Tetragonal MgZrHg from first principles

MgZrHg was derived from MgZrAg (P4/nmm) by replacing Ag by Zn, then replacing Zn by Hg.

How was it computed?
We optimised the atoms and lattice with plane-wave r2SCAN in our DFT code, keeping the symmetry. For comparison we relaxed it with the hybrid HSE06 (our DFT code) and PBEsol (our DFT code).

Computing times, on virtual CPUs of a shared AMD EPYC server
Method | k-points | One run
r2SCAN (our DFT code) | 12×12×3 | 37 s on 1 CPU
r2SCAN (VASP) | 12×12×3 | not given
PBEsol (our DFT code) | 12×12×3 | 22 s on 1 CPU
rSCAN (VASP) | 12×12×3 | not given
HSE06 (our DFT code) | 10×10×3 | 41 s on 6 CPUs
One run is the wall time to compute the 6-atom cell from scratch, at fixed geometry with those k-points, plus any analysis of its bands, orbitals and charges, which differs between methods.

r2SCAN: This metal's shear constants change too much with the k-mesh or smearing to give. HSE06 tends to make a metal's bands too wide and its moments too large, so a GGA is often nearer to measurement. The density of states is a broadened average over interpolated bands, and can be 20% or more from the value at the Fermi level itself.

What does the calculation predict?
Formation energy (eV/atom): r2SCAN gives −0.191, HSE06 gives −0.199, PBEsol gives −0.227
Volume per atom (Å³): r2SCAN gives 21.53, HSE06 gives 21.63, PBEsol gives 21.03
Bulk modulus (GPa): r2SCAN gives 70, HSE06 gives 67, PBEsol gives 71
Density of states at E_F (states/eV per atom): r2SCAN gives 0.56, HSE06 gives 0.44, PBEsol gives 0.59

It has no band gap in r2SCAN, and the states at the Fermi level are mainly Zr d. It has none in HSE06 either. BEEF-vdW in the program VASP disagrees on the formation energy, giving −0.054 eV/atom.

What is known of its stability?
At 0 K, PBEsol finds no imaginary vibration at the zone centre.

Where are the atoms?
The crystal is tetragonal (P4/nmm). Its primitive cell in JSON:
{"lattice_angstrom": [[3.2442, 0.0, 0.0], [0.0, 3.2442, 0.0], [0.0, 0.0, 12.2756]], "species": ["Mg", "Mg", "Zr", "Zr", "Hg", "Hg"], "fractional": [[0.5, 0.0, 0.0897], [0.0, 0.5, 0.9103], [0.5, 0.0, 0.4097], [0.0, 0.5, 0.5903], [0.5, 0.0, 0.763], [0.0, 0.5, 0.237]]}